CaLaAuGa (F-43m)

This crystal was derived from CaLaCuGa (F-43m) by replacing Cu by Au.

r2SCAN: meta-GGA DFT (our DFT code), gave the structure
HSE06: hybrid DFT (our DFT code), relaxed for itself
PBEsol: plane-wave DFT (our DFT code), relaxed for itself
PBEsol+SOC: plane-wave DFT (VASP), at the r2SCAN geometry

Computing times, on virtual CPUs of a shared AMD EPYC server
Method | k-points | One run
r2SCAN (our DFT code) | 9×9×9 | 34 s on 1 CPU
r2SCAN (VASP) | 9×9×9 | not given
PBEsol (our DFT code) | 9×9×9 | 24 s on 1 CPU
PBEsol+SOC (VASP) | 9×9×9 | not given
mBEEF (VASP) | 9×9×9 | not given
rSCAN (GPAW) | 9×9×9 | not given
HSE06 (our DFT code) | 7×7×7 | 47 s on 4 CPUs
HSEsol (our DFT code) | 7×7×7 | 46 s on 4 CPUs
One run is the wall time to compute the 4-atom cell from scratch, at fixed geometry with those k-points, plus any analysis of its bands, orbitals and charges, which differs between methods.

The Fermi velocity is from interpolated bands, which at times puts it 10 to 20% too low. HSE06 tends to make a metal's bands too wide and its moments too large, so a GGA is often nearer to measurement. The density of states is a broadened average over interpolated bands, and can be 20% or more from the value at the Fermi level itself.

Cubic, F-43m (No. 216), with a = 7.422 Å
Ca 4a (0, 0, 0)
Au 4c (1/4, 1/4, 1/4)
Ga 4d (1/4, 1/4, 3/4)
La 4b (0, 0, 1/2)

At 0 K, r2SCAN finds no imaginary vibration at the zone centre.

Property | r2SCAN | HSE06 | PBEsol | PBEsol+SOC
Formation energy (eV/atom) | −0.717 | −0.668 | −0.643 | n/a
Volume per atom (Å³) | 25.56 | 25.93 | 24.60 | n/a
Bulk modulus (GPa) | n/a | 55 | 60 | n/a
Density of states at E_F (states/eV per atom) | 0.59 | 0.51 | 0.64 | 0.66
Shear modulus (GPa) | n/a | 24 | 24 | n/a
Debye temperature from elasticity (K) | n/a | 205 | 205 | n/a
Highest phonon at Γ (cm⁻¹) | 170 | 173 | 173 | n/a
Mean Fermi velocity (10⁵ m/s) | 5.2 | 5.9 | 4.8 | n/a

It has no band gap in r2SCAN. It has none in HSE06 or HSEsol either.